Relaxed structures: SiAsCl

In SiAsCl at 1 GPa, every As atom was replaced by P or Sb. Each began in the structure of SiAsCl, and the atoms and the lattice relaxed at 1 GPa within its symmetry.

SiPCl (Ima2), at 1 GPa, relaxed in PBE+D3(BJ) (VASP):
{"group": "Ima2", "cell": {"a": 5.557, "b": 9.219, "c": 5.493}, "sites": [["Cl", "4b", 0.25, 0.1139, 0.4991], ["P", "4b", 0.25, 0.6362, 0.5319], ["Si", "4a", 0, 0, 0.219]]}

SiSbCl (Ima2), at 1 GPa, relaxed in PBE+D3(BJ) (VASP):
{"group": "Ima2", "cell": {"a": 4.994, "b": 11.127, "c": 5.232}, "sites": [["Cl", "4b", 0.25, 0.6027, 0.9331], ["Sb", "4b", 0.25, 0.179, 0.0237], ["Si", "4a", 0, 0, 0.7931]]}
